Relaxed structures: CuAlO2

In CuAlO2, one Al atom in 7 was replaced by Zn, Ga or Hg. All runs used one cell of 28 atoms, in which the atoms and the lattice relaxed.

Zn substituting for Al in CuAlO2 (R-3m), 1 in 7, spin-polarized, relaxed in r2SCAN:
{"group": "R-3", "cell": {"a": 7.615, "c": 16.889}, "sites": [["Al", "18f", 0.047, 0.238, 0.1668], ["Cu", "3a", 0, 0, 0], ["Cu", "18f", 0.0492, 0.2466, 0.6671], ["O", "6c", 0, 0, 0.1102], ["O", "18f", 0.0456, 0.2368, 0.776], ["O", "18f", 0.0518, 0.2578, 0.5593], ["Zn", "3b", 0, 0, 0.5]]}

Zn substituting for Al in CuAlO2 (R-3m), 1 in 7, spin-polarized, relaxed in PBEsol:
{"group": "R-3", "cell": {"a": 7.622, "c": 16.862}, "sites": [["Al", "18f", 0.0469, 0.238, 0.1668], ["Cu", "3a", 0, 0, 0], ["Cu", "18f", 0.0495, 0.2474, 0.6672], ["O", "6c", 0, 0, 0.1099], ["O", "18f", 0.0455, 0.2367, 0.7758], ["O", "18f", 0.0518, 0.2573, 0.5595], ["Zn", "3b", 0, 0, 0.5]]}

Ga substituting for Al in CuAlO2 (R-3m), 1 in 7, relaxed in r2SCAN:
{"group": "R-3", "cell": {"a": 7.574, "c": 16.973}, "sites": [["Al", "18f", 0.046, 0.2363, 0.1667], ["Cu", "3a", 0, 0, 0], ["Cu", "18f", 0.0479, 0.2406, 0.6672], ["Ga", "3b", 0, 0, 0.5], ["O", "6c", 0, 0, 0.11], ["O", "18f", 0.0466, 0.2375, 0.7767], ["O", "18f", 0.0494, 0.2463, 0.5578]]}

Ga substituting for Al in CuAlO2 (R-3m), 1 in 7, relaxed in PBEsol:
{"group": "R-3", "cell": {"a": 7.586, "c": 16.933}, "sites": [["Al", "18f", 0.046, 0.2363, 0.1667], ["Cu", "3a", 0, 0, 0], ["Cu", "18f", 0.048, 0.2408, 0.6672], ["Ga", "3b", 0, 0, 0.5], ["O", "6c", 0, 0, 0.1097], ["O", "18f", 0.0465, 0.2375, 0.7764], ["O", "18f", 0.0495, 0.2465, 0.5581]]}

Hg substituting for Al in CuAlO2 (R-3m), 1 in 7, spin-polarized, relaxed in r2SCAN:
{"group": "R-3", "cell": {"a": 7.781, "c": 16.95}, "sites": [["Al", "18f", 0.042, 0.81, 0.6672], ["Cu", "3b", 0, 0, 0.5], ["Cu", "18f", 0.0511, 0.7914, 0.1682], ["Hg", "3a", 0, 0, 0], ["O", "6c", 0, 0, 0.3885], ["O", "18f", 0.0418, 0.8061, 0.2761], ["O", "18f", 0.0508, 0.6096, 0.7281]]}

Hg substituting for Al in CuAlO2 (R-3m), 1 in 7, spin-polarized, relaxed in PBEsol:
{"group": "R-3", "cell": {"a": 7.781, "c": 16.93}, "sites": [["Al", "18f", 0.042, 0.2322, 0.1671], ["Cu", "3a", 0, 0, 0], ["Cu", "18f", 0.052, 0.2618, 0.6684], ["Hg", "3b", 0, 0, 0.5], ["O", "6c", 0, 0, 0.1111], ["O", "18f", 0.0417, 0.2358, 0.7761], ["O", "18f", 0.0518, 0.4421, 0.2284]]}
